Crystal record: Ag2NaInI4 (P2/m)

This crystal was modelled from K2NaInI4 (P2/m) by replacing K by Ag.

How was it computed?
r2SCAN: meta-GGA DFT (our DFT code), gave the structure
HSE06: hybrid DFT (our DFT code), at the r2SCAN geometry
PBEsol: plane-wave DFT (our DFT code), relaxed for itself

Computing times, on virtual CPUs of a shared Intel Xeon server
Method | k-points | One run
r2SCAN (our DFT code) | 3×5×3 | 1.7 min on 1 CPU
PBEsol (our DFT code) | 3×5×3 | 55 s on 1 CPU
r2SCAN+SOC (our DFT code) | 3×5×3 | 99 s on 2 CPUs
MVS (VASP) | 3×5×3 | not given
HSE06 (our DFT code) | 2×3×2 | 1.7 min on 1 CPU
TPSSh (VASP) | 2×3×2 | not given
One run is the wall time to compute the 8-atom cell from scratch, at fixed geometry with those k-points, plus any analysis of its bands, orbitals and charges, which differs between methods.

A machine-learned potential finds that this structure, once disturbed, distorts and gains at least 37 meV per atom. Spin-orbit coupling is left out of the properties listed below, though the crystal holds I. The formation energy's elemental references include the I2 molecule.

Where are the atoms?
The crystal is monoclinic (P2/m). Its primitive cell in extended XYZ format, in Å:
8
Lattice="0 -2.5787 7.5102 4.5063 0 0 0 7.8408 -0.0082" pbc="T T T"
Na 2.253 -1.289 3.755
Ag 0 0 0
Ag 2.253 3.92 -0.004
In 0 2.631 3.751
I 0 5.298 1.69
I 0 -0.035 5.812
I 2.253 1.255 1.643
I 2.253 4.007 5.859

Na has 6 I at 3.30 to 3.31 Å; In has 6 I at 3.37 to 3.38 Å; Ag has 6 I at 3.06 to 3.14 Å.

What does the calculation predict?
Property | r2SCAN | HSE06 | PBEsol
Band gap (eV) | 1.62 | 1.99 | 0.99
Formation energy (eV/atom) | −0.727 | n/a | −0.622
Volume per atom (Å³) | 33.16 | n/a | 31.19
Bulk modulus (GPa) | n/a | n/a | 28
Harmonic-mean electron mass (m_e) | 0.321 | n/a | 0.286
Mean electronic permittivity | 5.82 | n/a | 7.28

In r2SCAN the gap is indirect; the valence edge is mainly I p and In s; the conduction edge is mainly Ag s and Na s.

What is known of its stability?
At 0 K, r2SCAN finds a vibration that is very soft or unstable.